Relaxed structures: Pt3SSe2Te3

Sheets with different numbers of layers were taken from layered Pt3SSe2Te3, stacked as in the bulk. Each sheet stands free in vacuum, and its atoms and in-plane lattice relaxed.

A sheet of Pt3SSe2Te3 (Cm), 1 layer, relaxed in r2SCAN+rVV10:
9
Lattice="3.8034 0 0 -1.9017 9.8758 0 0 0 15.7777" pbc="T T F"
Te 0 2.199 6.476
Te 1.902 5.488 6.57
Te 0 8.773 6.568
Pt 1.902 3.259 7.942
Pt 0 0.032 7.957
Pt 0 6.584 8.003
S 1.902 1.111 9.134
Se 0 4.343 9.285
Se 1.902 7.714 9.31

A sheet of Pt3SSe2Te3 (Cm), 1 layer, relaxed in rVV10:
9
Lattice="3.8775 0 0 -1.9387 10.0697 0 0 0 15.7777" pbc="T T F"
Te 0 2.244 6.441
Te 1.939 5.594 6.544
Te 0 8.945 6.541
Pt 1.939 3.321 7.943
Pt 0 0.035 7.958
Pt 0 6.713 8.01
S 1.939 1.135 9.151
Se 0 4.425 9.314
Se 1.939 7.868 9.341

A sheet of Pt3SSe2Te3 (Cm), 2 layers, relaxed in r2SCAN+rVV10:
18
Lattice="3.8348 0 0 -1.9174 9.9609 0 0 0 20.9606" pbc="T T F"
Te 0 2.212 6.453
Te 1.917 5.513 6.547
Te 0 8.852 6.554
Pt 1.917 3.27 7.939
Pt 0 0.032 7.959
Pt 0 6.632 7.989
S 1.917 1.113 9.109
Se 0 4.376 9.235
Se 1.917 7.768 9.258
Te 1.917 5.529 11.719
Te 0 2.189 11.785
Te 0 8.848 11.81
Pt 1.917 3.333 13.14
Pt 0 6.6 13.139
Pt 1.917 9.95 13.204
S 0 4.425 14.313
Se 1.917 1.132 14.498
Se 1.917 7.691 14.481

A sheet of Pt3SSe2Te3 (Cm), 2 layers, relaxed in rVV10:
18
Lattice="3.9123 0 0 -1.9561 10.1627 0 0 0 20.9606" pbc="T T F"
Te 0 2.257 6.388
Te 1.956 5.619 6.485
Te 0 9.038 6.498
Pt 0 0.037 7.933
Pt 1.956 3.333 7.909
Pt 0 6.766 7.954
S 1.956 1.139 9.107
Se 0 4.463 9.231
Se 1.956 7.925 9.254
Te 1.956 5.642 11.724
Te 0 2.235 11.785
Te 0 9.024 11.814
Pt 1.956 3.401 13.173
Pt 0 6.732 13.178
Pt 1.956 10.152 13.238
S 0 4.513 14.363
Se 1.956 7.849 14.543
Se 1.956 1.154 14.555
